Relaxed structures: ZnHg4Se2Te3

In ZnHg4Se2Te3, every Hg atom was replaced by Mg or Cd. Each began in the structure of ZnHg4Se2Te3, and the atoms and the lattice relaxed within its symmetry.

Mg4ZnSe2Te3 (Cm), relaxed in PBEsol (VASP):
{"group": "Cm", "cell": {"a": 22.952, "b": 4.342, "c": 6.095, "beta": 105.22}, "sites": [["Mg", "2a", 0.0018, 0.5, 0.986], ["Mg", "2a", 0.1104, 0, 0.5873], ["Mg", "2a", 0.2895, 0, 0.8111], ["Mg", "2a", 0.3904, 0.5, 0.3756], ["Se", "2a", 0.2048, 0, 0.4335], ["Se", "2a", 0.2924, 0.5, 0.0496], ["Te", "2a", 0.0003, 0, 0.2619], ["Te", "2a", 0.1109, 0.5, 0.8689], ["Te", "2a", 0.393, 0, 0.6554], ["Zn", "2a", 0.2064, 0.5, 0.2207]]}

ZnCd4Se2Te3 (Cm), relaxed in PBEsol (VASP):
{"group": "Cm", "cell": {"a": 23.061, "b": 4.405, "c": 6.194, "beta": 105.43}, "sites": [["Cd", "2a", 0.0027, 0.5, 0.9878], ["Cd", "2a", 0.1097, 0, 0.5922], ["Cd", "2a", 0.2898, 0, 0.8084], ["Cd", "2a", 0.3916, 0.5, 0.3793], ["Se", "2a", 0.2039, 0, 0.4236], ["Se", "2a", 0.2908, 0.5, 0.0523], ["Te", "2a", 0.0005, 0, 0.2595], ["Te", "2a", 0.1113, 0.5, 0.8706], ["Te", "2a", 0.394, 0, 0.6556], ["Zn", "2a", 0.2058, 0.5, 0.2209]]}

ZnCd4Se2Te3 (Cm), held on the lattice of ZnHg4Se2Te3, relaxed in r2SCAN (VASP):
{"group": "Cm", "cell": {"a": 23.308, "b": 4.456, "c": 6.291, "beta": 105.47}, "sites": [["Cd", "2a", 0.0026, 0.5, 0.9883], ["Cd", "2a", 0.1099, 0, 0.5923], ["Cd", "2a", 0.2896, 0, 0.8083], ["Cd", "2a", 0.3915, 0.5, 0.3798], ["Se", "2a", 0.204, 0, 0.4236], ["Se", "2a", 0.2908, 0.5, 0.0528], ["Te", "2a", 0.0005, 0, 0.2593], ["Te", "2a", 0.1114, 0.5, 0.8706], ["Te", "2a", 0.3939, 0, 0.6554], ["Zn", "2a", 0.2058, 0.5, 0.2197]]}

ZnCd4Se2Te3 (Cm), held on the lattice of ZnHg4Se2Te3, relaxed in PBEsol (VASP):
{"group": "Cm", "cell": {"a": 23.091, "b": 4.428, "c": 6.239, "beta": 105.51}, "sites": [["Cd", "2a", 0.0026, 0.5, 0.9889], ["Cd", "2a", 0.1097, 0, 0.593], ["Cd", "2a", 0.2898, 0, 0.8084], ["Cd", "2a", 0.3917, 0.5, 0.3802], ["Se", "2a", 0.2039, 0, 0.4237], ["Se", "2a", 0.2909, 0.5, 0.052], ["Te", "2a", 0.0005, 0, 0.2588], ["Te", "2a", 0.1111, 0.5, 0.8699], ["Te", "2a", 0.394, 0, 0.6548], ["Zn", "2a", 0.2058, 0.5, 0.2202]]}
